Relaxed structures: Ga7AlSe6S2

One point defect at a time was put into Ga7AlSe6S2: Ga vacancy (site 4 of 7); Se vacancy (site 6 of 6). The perfect cell has 48 atoms. Its lattice was held, and the atoms relaxed.

Ga7AlSe6S2 (P3m1), relaxed in r2SCAN+rVV10 (our DFT code):
{"group": "P3m1", "cell": {"a": 3.711, "c": 31.909}, "sites": [["Al", "1a", 0, 0, 0.5464], ["Ga", "1a", 0, 0, 0.0372], ["Ga", "1a", 0, 0, 0.4685], ["Ga", "1a", 0, 0, 0.961], ["Ga", "1b", "1/3", "2/3", 0.7071], ["Ga", "1b", "1/3", "2/3", 0.7834], ["Ga", "1c", "2/3", "1/3", 0.2145], ["Ga", "1c", "2/3", "1/3", 0.2906], ["S", "1a", 0, 0, 0.6754], ["S", "1c", "2/3", "1/3", 0.5765], ["Se", "1a", 0, 0, 0.1775], ["Se", "1a", 0, 0, 0.3274], ["Se", "1a", 0, 0, 0.8202], ["Se", "1b", "1/3", "2/3", 0.074], ["Se", "1b", "1/3", "2/3", 0.924], ["Se", "1c", "2/3", "1/3", 0.4312]]}

Ga7AlSe6S2 (P3m1), relaxed in LDA (CP2K):
{"group": "P3m1", "cell": {"a": 3.679, "c": 31.306}, "sites": [["Al", "1a", 0, 0, 0.5474], ["Ga", "1a", 0, 0, 0.0377], ["Ga", "1a", 0, 0, 0.4688], ["Ga", "1a", 0, 0, 0.9609], ["Ga", "1b", "1/3", "2/3", 0.7057], ["Ga", "1b", "1/3", "2/3", 0.7828], ["Ga", "1c", "2/3", "1/3", 0.2142], ["Ga", "1c", "2/3", "1/3", 0.2911], ["S", "1a", 0, 0, 0.6732], ["S", "1c", "2/3", "1/3", 0.5785], ["Se", "1a", 0, 0, 0.1762], ["Se", "1a", 0, 0, 0.329], ["Se", "1a", 0, 0, 0.8206], ["Se", "1b", "1/3", "2/3", 0.0756], ["Se", "1b", "1/3", "2/3", 0.9229], ["Se", "1c", "2/3", "1/3", 0.4306]]}

A neutral Ga vacancy (site 4 of 7) in Ga7AlSe6S2 (P3m1), 48-atom cell, relaxed in r2SCAN+D3(BJ) (our DFT code):
{"group": "P31m", "cell": {"a": 6.425, "c": 31.916}, "sites": [["Al", "3c", 0, 0.3339, 0.4622], ["Ga", "1a", 0, 0, 0.748], ["Ga", "2b", "1/3", "2/3", 0.7101], ["Ga", "2b", "1/3", "2/3", 0.7876], ["Ga", "3c", 0, 0.3332, 0.0318], ["Ga", "3c", 0, 0.3333, 0.9555], ["Ga", "3c", 0, 0.3339, 0.5403], ["Ga", "3c", 0, 0.6667, 0.2937], ["Ga", "3c", 0, 0.6667, 0.2172], ["S", "1a", 0, 0, 0.4323], ["S", "2b", "1/3", "2/3", 0.4319], ["S", "3c", 0, 0.3333, 0.3255], ["Se", "1a", 0, 0, 0.5772], ["Se", "2b", "1/3", "2/3", 0.5777], ["Se", "3c", 0, 0.2966, 0.8109], ["Se", "3c", 0, 0.2967, 0.6865], ["Se", "3c", 0, 0.3333, 0.1803], ["Se", "3c", 0, 0.6664, 0.9186], ["Se", "3c", 0, 0.6666, 0.0689]]}

A neutral Ga vacancy (site 4 of 7) in Ga7AlSe6S2 (P3m1), 48-atom cell, relaxed in rVV10 (our DFT code):
{"group": "P31m", "cell": {"a": 6.574, "c": 31.817}, "sites": [["Al", "3c", 0, 0.3337, 0.4603], ["Ga", "1a", 0, 0, 0.7474], ["Ga", "2b", "1/3", "2/3", 0.7091], ["Ga", "2b", "1/3", "2/3", 0.7891], ["Ga", "3c", 0, 0.3332, 0.0334], ["Ga", "3c", 0, 0.3333, 0.9553], ["Ga", "3c", 0, 0.3338, 0.5397], ["Ga", "3c", 0, 0.6667, 0.2166], ["Ga", "3c", 0, 0.6667, 0.2949], ["S", "1a", 0, 0, 0.4304], ["S", "2b", "1/3", "2/3", 0.4302], ["S", "3c", 0, 0.3333, 0.3273], ["Se", "1a", 0, 0, 0.5776], ["Se", "2b", "1/3", "2/3", 0.578], ["Se", "3c", 0, 0.2975, 0.8134], ["Se", "3c", 0, 0.2983, 0.6841], ["Se", "3c", 0, 0.3333, 0.1788], ["Se", "3c", 0, 0.6665, 0.9174], ["Se", "3c", 0, 0.6666, 0.0715]]}

A neutral Ga vacancy (site 4 of 7) in Ga7AlSe6S2 (P3m1), 48-atom cell, relaxed in r2SCAN+rVV10 (our DFT code):
{"group": "P31m", "cell": {"a": 6.427, "c": 31.909}, "sites": [["Al", "3c", 0, 0.334, 0.4622], ["Ga", "1a", 0, 0, 0.7482], ["Ga", "2b", "1/3", "2/3", 0.7103], ["Ga", "2b", "1/3", "2/3", 0.7878], ["Ga", "3c", 0, 0.3332, 0.0318], ["Ga", "3c", 0, 0.3333, 0.9554], ["Ga", "3c", 0, 0.334, 0.5404], ["Ga", "3c", 0, 0.6667, 0.2936], ["Ga", "3c", 0, 0.6667, 0.217], ["S", "1a", 0, 0, 0.4321], ["S", "2b", "1/3", "2/3", 0.4317], ["S", "3c", 0, 0.3333, 0.3255], ["Se", "1a", 0, 0, 0.5774], ["Se", "2b", "1/3", "2/3", 0.5779], ["Se", "3c", 0, 0.2965, 0.8112], ["Se", "3c", 0, 0.2967, 0.6866], ["Se", "3c", 0, 0.3333, 0.1801], ["Se", "3c", 0, 0.6664, 0.9184], ["Se", "3c", 0, 0.6666, 0.069]]}

A neutral Ga vacancy (site 4 of 7) in Ga7AlSe6S2 (P3m1), 48-atom cell, relaxed in LDA (CP2K):
{"group": "P31m", "cell": {"a": 6.373, "c": 31.306}, "sites": [["Al", "3c", 0, 0.3338, 0.4605], ["Ga", "1a", 0, 0, 0.7482], ["Ga", "2b", "1/3", "2/3", 0.71], ["Ga", "2b", "1/3", "2/3", 0.7885], ["Ga", "3c", 0, 0.3332, 0.0321], ["Ga", "3c", 0, 0.3333, 0.955], ["Ga", "3c", 0, 0.3337, 0.5394], ["Ga", "3c", 0, 0.6667, 0.2952], ["Ga", "3c", 0, 0.6667, 0.2179], ["S", "1a", 0, 0, 0.4293], ["S", "2b", "1/3", "2/3", 0.429], ["S", "3c", 0, 0.3333, 0.328], ["Se", "1a", 0, 0, 0.5775], ["Se", "2b", "1/3", "2/3", 0.5778], ["Se", "3c", 0, 0.2927, 0.8124], ["Se", "3c", 0, 0.2932, 0.6858], ["Se", "3c", 0, 0.3333, 0.1799], ["Se", "3c", 0, 0.6665, 0.9171], ["Se", "3c", 0, 0.6666, 0.0703]]}

A neutral Se vacancy (site 6 of 6) in Ga7AlSe6S2 (P3m1), 48-atom cell, relaxed in r2SCAN+D3(BJ) (our DFT code):
{"group": "P31m", "cell": {"a": 6.425, "c": 31.916}, "sites": [["Al", "3c", 0, 0.3203, 0.4565], ["Ga", "1a", 0, 0, 0.7075], ["Ga", "1a", 0, 0, 0.7835], ["Ga", "2b", "1/3", "2/3", 0.7067], ["Ga", "2b", "1/3", "2/3", 0.7829], ["Ga", "3c", 0, 0.2835, 0.5349], ["Ga", "3c", 0, 0.3333, 0.9622], ["Ga", "3c", 0, 0.3333, 0.0383], ["Ga", "3c", 0, 0.6668, 0.2174], ["Ga", "3c", 0, 0.6669, 0.2937], ["S", "1a", 0, 0, 0.4216], ["S", "2b", "1/3", "2/3", 0.4292], ["S", "3c", 0, 0.3339, 0.3254], ["Se", "2b", "1/3", "2/3", 0.5679], ["Se", "3c", 0, 0.3317, 0.6701], ["Se", "3c", 0, 0.3334, 0.1807], ["Se", "3c", 0, 0.3341, 0.82], ["Se", "3c", 0, 0.6667, 0.0752], ["Se", "3c", 0, 0.6667, 0.9254]]}

A neutral Se vacancy (site 6 of 6) in Ga7AlSe6S2 (P3m1), 48-atom cell, relaxed in rVV10 (our DFT code):
{"group": "P31m", "cell": {"a": 6.574, "c": 31.817}, "sites": [["Al", "3c", 0, 0.3226, 0.4552], ["Ga", "1a", 0, 0, 0.7067], ["Ga", "1a", 0, 0, 0.7844], ["Ga", "2b", "1/3", "2/3", 0.7057], ["Ga", "2b", "1/3", "2/3", 0.7837], ["Ga", "3c", 0, 0.2872, 0.5351], ["Ga", "3c", 0, 0.3333, 0.9611], ["Ga", "3c", 0, 0.3334, 0.039], ["Ga", "3c", 0, 0.6668, 0.2951], ["Ga", "3c", 0, 0.6669, 0.2171], ["S", "1a", 0, 0, 0.4212], ["S", "2b", "1/3", "2/3", 0.4277], ["S", "3c", 0, 0.3339, 0.3274], ["Se", "2b", "1/3", "2/3", 0.5696], ["Se", "3c", 0, 0.3314, 0.6683], ["Se", "3c", 0, 0.3335, 0.1794], ["Se", "3c", 0, 0.3343, 0.8218], ["Se", "3c", 0, 0.6667, 0.0769], ["Se", "3c", 0, 0.6667, 0.9234]]}

A neutral Se vacancy (site 6 of 6) in Ga7AlSe6S2 (P3m1), 48-atom cell, relaxed in r2SCAN+rVV10 (our DFT code):
{"group": "P31m", "cell": {"a": 6.427, "c": 31.909}, "sites": [["Al", "3c", 0, 0.3204, 0.4566], ["Ga", "1a", 0, 0, 0.7074], ["Ga", "1a", 0, 0, 0.7835], ["Ga", "2b", "1/3", "2/3", 0.7066], ["Ga", "2b", "1/3", "2/3", 0.7829], ["Ga", "3c", 0, 0.2838, 0.5352], ["Ga", "3c", 0, 0.3333, 0.962], ["Ga", "3c", 0, 0.3333, 0.0382], ["Ga", "3c", 0, 0.6668, 0.2174], ["Ga", "3c", 0, 0.6669, 0.2938], ["S", "1a", 0, 0, 0.4217], ["S", "2b", "1/3", "2/3", 0.4292], ["S", "3c", 0, 0.3339, 0.3255], ["Se", "2b", "1/3", "2/3", 0.5683], ["Se", "3c", 0, 0.3317, 0.67], ["Se", "3c", 0, 0.3334, 0.1805], ["Se", "3c", 0, 0.3342, 0.8201], ["Se", "3c", 0, 0.6667, 0.0752], ["Se", "3c", 0, 0.6667, 0.9251]]}

A neutral Se vacancy (site 6 of 6) in Ga7AlSe6S2 (P3m1), 48-atom cell, relaxed in LDA (CP2K):
{"group": "P31m", "cell": {"a": 6.373, "c": 31.306}, "sites": [["Al", "3c", 0, 0.3191, 0.456], ["Ga", "1a", 0, 0, 0.7064], ["Ga", "1a", 0, 0, 0.7832], ["Ga", "2b", "1/3", "2/3", 0.7056], ["Ga", "2b", "1/3", "2/3", 0.7827], ["Ga", "3c", 0, 0.2809, 0.5353], ["Ga", "3c", 0, 0.3333, 0.9615], ["Ga", "3c", 0, 0.3334, 0.0384], ["Ga", "3c", 0, 0.6669, 0.2183], ["Ga", "3c", 0, 0.6669, 0.2954], ["S", "1a", 0, 0, 0.4196], ["S", "2b", "1/3", "2/3", 0.4278], ["S", "3c", 0, 0.3339, 0.328], ["Se", "2b", "1/3", "2/3", 0.569], ["Se", "3c", 0, 0.3319, 0.668], ["Se", "3c", 0, 0.3335, 0.1804], ["Se", "3c", 0, 0.3342, 0.8208], ["Se", "3c", 0, 0.6667, 0.0764], ["Se", "3c", 0, 0.6667, 0.9235]]}
